Orthorhombic BaSr2CaS4 from first principles

This crystal was modelled from Sr3CaS4 (Cmmm) by replacing 33.3% of the Sr by Ba in an ordered pattern.

Method
The geometry is from HSE06 (VASP, 520 eV cutoff) under symmetry constraints. Single-point runs followed with TPSS (Quantum ESPRESSO). Values from r2SCAN (VASP) and the machine-learned potential PET-OMat-S follow a separate relaxation.

Computing times, on virtual CPUs of a shared Intel Xeon server
Method | k-points | One run
HSE06 (VASP) | 2×2×4 | not given
r2SCAN (VASP) | 4×4×6 | not given
TPSS (Quantum ESPRESSO) | 4×4×6 | 3.1 min on 2 CPUs
DD-RSH-CAM (VASP) | 2×2×3 | not given
PET-OMat-S | n/a | under 1 s on 1 CPU
One run is the wall time to compute the 8-atom cell from scratch, at fixed geometry with those k-points, plus any analysis of its bands, orbitals and charges, which differs between methods. One run of DD-RSH-CAM (VASP) leaves out the run for its permittivity. Semilocal runs correct the energies, forces and stresses of HSE06 (VASP) for a coarse k-mesh, and a single run's time leaves them out.

The formation energy's elemental references include the S8 molecule. The HSE06 k-mesh is coarse, which can put its gap about 0.05 eV off.

Structure
data_BaSr2CaS4
_symmetry_space_group_name_H-M 'Cmmm'
_symmetry_Int_Tables_number 65
_cell_length_a 8.563
_cell_length_b 12.098
_cell_length_c 4.272
_cell_angle_alpha 90
_cell_angle_beta 90
_cell_angle_gamma 90
loop_
_atom_site_label
_atom_site_fract_x
_atom_site_fract_y
_atom_site_fract_z
S1 0.2673 0 0.5
S2 0 0.2586 0
Ca1 0 0.5 0
Ba1 0 0 0
Sr1 0.25 0.25 0.5

Ba has 6 S at 3.13 Å; Sr has 6 S at 3.03 Å; Ca has 6 S at 2.92 Å.

Stability
At 0 K, GAM in the program VASP finds no imaginary vibration at the zone centre.

Properties
Property | HSE06 | r2SCAN | PET-OMat-S | TPSS
Band gap (eV) | 3.24 | 2.66 | n/a | 2.38
Formation energy (eV/atom) | −2.279 | −2.431 | −2.114 | n/a
Volume per atom (Å³) | 27.66 | 27.78 | 28.06 | n/a
Bulk modulus (GPa) | 51 | 52 | 48 | n/a
Harmonic-mean hole mass (m_e) | n/a | 0.57 | n/a | n/a
Shear modulus (GPa) | 33 | 33 | 30 | n/a
Debye temperature from elasticity (K) | 328 | 331 | 318 | n/a

In HSE06 the gap is nearly direct; the valence edge is mainly S p; the conduction edge is mainly Sr d, Ba d and Ca d.